Relaxed structures: Ti7NbN8

The amount of H in Ti7NbN8 was varied, by putting it in place of one N atom (site 2 of 4) in cells of 48 and 16 atoms. In each cell the atoms and the lattice relaxed.

Ti7NbN8 (R-3m), relaxed in PBEsol:
{"group": "R-3m", "cell": {"a": 2.984, "c": 58.784}, "sites": [["N", "6c", 0, 0, 0.0617], ["N", "6c", 0, 0, 0.1896], ["N", "6c", 0, 0, 0.3127], ["N", "6c", 0, 0, 0.4363], ["Nb", "3b", 0, 0, 0.5], ["Ti", "3a", 0, 0, 0], ["Ti", "6c", 0, 0, 0.1236], ["Ti", "6c", 0, 0, 0.251], ["Ti", "6c", 0, 0, 0.3745]]}

Ti7NbN8 (R-3m), relaxed in r2SCAN+D3(BJ):
{"group": "R-3m", "cell": {"a": 2.99, "c": 58.982}, "sites": [["N", "6c", 0, 0, 0.0617], ["N", "6c", 0, 0, 0.1898], ["N", "6c", 0, 0, 0.3127], ["N", "6c", 0, 0, 0.4363], ["Nb", "3b", 0, 0, 0.5], ["Ti", "3a", 0, 0, 0], ["Ti", "6c", 0, 0, 0.1236], ["Ti", "6c", 0, 0, 0.2511], ["Ti", "6c", 0, 0, 0.3745]]}

Ti7NbN8 (R-3m), relaxed in HSE06:
{"group": "R-3m", "cell": {"a": 2.984, "c": 58.858}, "sites": [["N", "6c", 0, 0, 0.0618], ["N", "6c", 0, 0, 0.1899], ["N", "6c", 0, 0, 0.3127], ["N", "6c", 0, 0, 0.4364], ["Nb", "3b", 0, 0, 0.5], ["Ti", "3a", 0, 0, 0], ["Ti", "6c", 0, 0, 0.1238], ["Ti", "6c", 0, 0, 0.2511], ["Ti", "6c", 0, 0, 0.3746]]}

H substituting for N (site 2 of 4) in Ti7NbN8 (R-3m), 4.17% H, relaxed in r2SCAN:
48
Lattice="-4.5052 -2.6011 0.0014 0.0002 -5.2025 0.0007 1.4971 0.8644 19.6729" pbc="T T T"
Ti -2.998 -5.207 0.006
Ti -0.001 -5.196 0.005
N -1.502 -4.335 1.222
N -3.003 -1.735 1.222
N -0.001 -1.735 1.227
Ti -1.514 -6.066 2.449
Ti -2.989 -3.46 2.446
Ti -0.003 -3.481 2.448
N -3.005 -5.202 3.664
N -1.503 -2.602 3.667
N -0.001 -0.001 3.663
Ti -0.001 -1.735 4.843
Ti -1.504 -4.336 4.902
Ti -3.005 -1.736 4.902
N -3.017 -3.476 6.102
N -0.001 -3.458 6.1
N -1.493 -0.873 6.1
Ti -2.99 -5.211 7.32
Ti 0 -5.187 7.32
Ti -1.516 -2.61 7.319
N -3.006 -6.937 8.504
N -1.503 -4.338 8.503
H -0.002 -1.735 8.506
Nb -3.06 -3.501 9.799
Nb -0.004 -3.402 9.794
Nb -1.446 -0.904 9.794
N -2.986 -5.217 11.149
N -0.004 -5.18 11.148
N -1.521 -2.612 11.152
Ti -1.509 -4.335 12.357
Ti -3.007 -1.741 12.357
Ti 0 -1.734 12.42
N -1.51 -6.069 13.577
N -3.001 -3.467 13.574
N -0.004 -3.477 13.577
Ti -3.001 -5.201 14.793
Ti -1.517 -2.61 14.795
Ti 0.002 0.001 14.791
N -1.506 -4.338 16.026
N -3.007 -1.736 16.026
N -0.004 -1.737 16.018
Ti -1.506 -6.07 17.24
Ti -0.003 -3.471 17.239
Ti -3.009 -3.471 17.255
N -3.007 -5.206 18.46
N -0.005 -5.204 18.459
N -1.507 -2.604 18.458
Ti -0.01 -1.74 19.67

H substituting for N (site 2 of 4) in Ti7NbN8 (R-3m), 4.17% H, relaxed in PBEsol:
48
Lattice="-4.4751 -2.5837 0.0012 -0.0001 -5.1672 0.0006 1.4877 0.8589 19.5488" pbc="T T T"
Ti -2.979 -5.17 0.005
Ti 0 -5.162 0.004
N -1.492 -4.305 1.214
N -2.983 -1.723 1.214
N 0 -1.723 1.216
Ti -1.5 -6.027 2.429
Ti -0.003 -3.452 2.428
Ti -2.974 -3.44 2.428
N -2.987 -5.166 3.637
N -1.49 -2.583 3.64
N -0.001 -0.003 3.636
Ti -0.001 -1.723 4.829
Ti -1.494 -4.307 4.859
Ti -2.985 -1.724 4.859
N -3 -3.454 6.063
N -0.001 -3.43 6.062
N -1.479 -0.869 6.062
Ti -2.948 -5.188 7.258
Ti 0 -5.126 7.258
Ti -1.529 -2.605 7.257
N -2.986 -6.89 8.443
N -1.494 -4.308 8.443
H -0.002 -1.724 8.485
Nb -3.008 -3.459 9.754
Nb -0.004 -3.418 9.75
Nb -1.47 -0.878 9.75
N -2.978 -5.175 11.081
N -0.004 -5.159 11.08
N -1.499 -2.588 11.083
Ti -1.497 -4.305 12.279
Ti -2.985 -1.727 12.279
Ti 0 -1.723 12.336
N -1.499 -6.027 13.492
N -0.003 -3.452 13.492
N -2.981 -3.443 13.49
Ti -2.982 -5.168 14.704
Ti 0 -5.166 14.703
Ti -1.503 -2.59 14.705
N -1.495 -4.308 15.924
N -2.987 -1.724 15.924
N -0.004 -1.725 15.918
Ti -1.495 -6.03 17.131
Ti -2.987 -3.447 17.139
Ti -0.003 -3.447 17.131
N -2.986 -5.17 18.342
N -0.004 -5.168 18.341
N -1.497 -2.586 18.341
Ti -0.008 -1.727 19.547

H substituting for N (site 2 of 4) in Ti7NbN8 (R-3m), 4.17% H, relaxed in r2SCAN+D3(BJ):
48
Lattice="-4.4862 -2.5901 0.0012 0.0001 -5.1805 0.0006 1.4916 0.8612 19.5907" pbc="T T T"
Ti -2.986 -5.184 0.005
Ti -0.001 -5.175 0.005
N -1.496 -4.316 1.217
N -2.99 -1.728 1.217
N -0.001 -1.727 1.222
Ti -1.507 -6.04 2.438
Ti -0.002 -3.465 2.437
Ti -2.978 -3.446 2.436
N -2.992 -5.18 3.648
N 0 -0.001 3.647
N -1.496 -2.591 3.651
Ti -0.001 -1.727 4.824
Ti -1.497 -4.318 4.88
Ti -2.992 -1.728 4.88
N -3.003 -3.461 6.075
N 0 -3.443 6.074
N -1.486 -0.869 6.074
Ti -2.98 -5.187 7.289
Ti 0 -5.168 7.288
Ti -1.507 -2.597 7.287
N -2.993 -6.907 8.465
N -1.497 -4.319 8.465
H -0.001 -1.728 8.465
Nb -3.046 -3.485 9.757
Nb -0.003 -3.389 9.753
Nb -1.441 -0.899 9.753
N -2.973 -5.195 11.104
N -0.004 -5.158 11.103
N -1.515 -2.601 11.106
Ti -1.501 -4.317 12.308
Ti -2.994 -1.732 12.308
Ti 0 -1.727 12.365
N -1.503 -6.043 13.521
N -2.988 -3.452 13.518
N -0.003 -3.461 13.52
Ti -2.989 -5.18 14.732
Ti -1.508 -2.598 14.733
Ti 0.001 0.001 14.73
N -1.499 -4.319 15.959
N -2.994 -1.729 15.959
N -0.003 -1.729 15.951
Ti -1.498 -6.045 17.169
Ti -2.995 -3.456 17.181
Ti -0.002 -3.456 17.168
N -2.994 -5.183 18.382
N -0.004 -5.182 18.382
N -1.5 -2.593 18.381
Ti -0.009 -1.732 19.589

H substituting for N (site 2 of 4) in Ti7NbN8 (R-3m), 4.17% H, relaxed in HSE06 (doubtful: the cells may differ in a second way, such as a distortion that only some of them made, so their differences needn't come from the stated change):
48
Lattice="-4.4807 -2.587 0.0033 -0.0002 -5.1736 0.0016 1.4828 0.8561 19.5631" pbc="T T T"
Ti -2.97 -5.201 0.008
Ti -0.016 -5.145 0.006
N -1.495 -4.311 1.216
N -2.988 -1.726 1.216
N 0 -1.724 1.219
Ti -0.011 -3.473 2.449
Ti -2.949 -3.427 2.423
Ti -1.52 -6.034 2.451
N -2.982 -5.173 3.646
N 0.003 -5.17 3.645
N -1.504 -2.593 3.652
Ti -0.003 -1.726 4.773
Ti -1.499 -4.302 4.895
Ti -2.982 -1.734 4.895
N -2.999 -3.456 6.071
N 0.001 -3.444 6.062
N -1.488 -0.865 6.062
Ti -3.002 -5.165 7.293
Ti -1.48 -2.579 7.294
Ti 0 -0.017 7.289
N -2.988 -6.895 8.457
N -1.491 -4.314 8.456
H -0.002 -1.725 8.459
Nb -3.047 -3.484 9.731
Nb -0.001 -3.37 9.736
Nb -1.425 -0.902 9.736
N -2.974 -5.196 11.089
N -0.012 -5.151 11.087
N -1.51 -2.596 11.089
Ti -1.554 -4.294 12.289
Ti -3.003 -1.786 12.289
Ti 0.021 -1.712 12.366
N -1.512 -6.044 13.502
N -0.016 -3.461 13.5
N -2.981 -3.445 13.491
Ti -2.997 -5.128 14.691
Ti -1.562 -2.626 14.728
Ti 0.035 -0.031 14.688
N -1.504 -4.317 15.938
N -2.997 -1.731 15.938
N -0.015 -1.733 15.93
Ti -1.504 -6.021 17.13
Ti 0.007 -3.465 17.128
Ti -3.01 -3.462 17.217
N -2.995 -5.19 18.36
N -0.019 -5.172 18.358
N -1.501 -2.591 18.356
Ti -0.017 -1.734 19.544

H substituting for N (site 2 of 4) in Ti7NbN8 (R-3m), 12.5% H, relaxed in r2SCAN:
16
Lattice="1.4977 2.594 0 -1.4977 2.594 0 0 -1.7294 19.6863" pbc="T T T"
Ti 0 0 0.017
N 0 3.459 1.226
Ti 0 1.729 2.417
N 0 0 3.669
Ti 0 3.459 4.914
N 0 1.729 6.105
Ti 0 0 7.261
H 0 3.459 8.525
Nb 0 1.729 9.834
N 0 0 11.162
Ti 0 3.459 12.383
N 0 1.729 13.573
Ti 0 0 14.818
N 0 3.459 16.037
Ti 0 1.729 17.243
N 0 0 18.463

H substituting for N (site 2 of 4) in Ti7NbN8 (R-3m), 12.5% H, relaxed in PBEsol:
16
Lattice="1.4891 2.5791 0 -1.4891 2.5791 0 0 -1.7194 19.5255" pbc="T T T"
Ti 0 0 0.016
N 0 3.439 1.216
Ti 0 1.719 2.398
N 0 0 3.64
Ti 0 3.439 4.875
N 0 1.719 6.066
Ti 0 0 7.199
H 0 3.439 8.464
Nb 0 1.719 9.767
N 0 0 11.057
Ti 0 3.439 12.275
N 0 1.719 13.458
Ti 0 0 14.697
N 0 3.439 15.903
Ti 0 1.719 17.098
N 0 0 18.311

H substituting for N (site 2 of 4) in Ti7NbN8 (R-3m), 12.5% H, relaxed in r2SCAN+D3(BJ):
16
Lattice="1.491 2.5826 0 -1.491 2.5826 0 0 -1.7217 19.5995" pbc="T T T"
Ti 0 0 0.017
N 0 3.443 1.222
Ti 0 1.722 2.409
N 0 0 3.655
Ti 0 3.443 4.894
N 0 1.722 6.08
Ti 0 0 7.233
H 0 3.443 8.483
Nb 0 1.722 9.785
N 0 0 11.111
Ti 0 3.443 12.327
N 0 1.722 13.512
Ti 0 0 14.751
N 0 3.443 15.966
Ti 0 1.722 17.168
N 0 0 18.383

H substituting for N (site 2 of 4) in Ti7NbN8 (R-3m), 12.5% H, relaxed in HSE06:
16
Lattice="1.4888 2.5787 0 -1.4888 2.5787 0 0 -1.7191 19.5723" pbc="T T T"
Ti 0 0 0.028
N 0 3.438 1.219
Ti 0 1.719 2.394
N 0 0 3.65
Ti 0 3.438 4.89
N 0 1.719 6.063
Ti 0 0 7.217
H 0 3.438 8.481
Nb 0 1.719 9.781
N 0 0 11.104
Ti 0 3.438 12.31
N 0 1.719 13.487
Ti 0 0 14.733
N 0 3.438 15.947
Ti 0 1.719 17.136
N 0 0 18.352
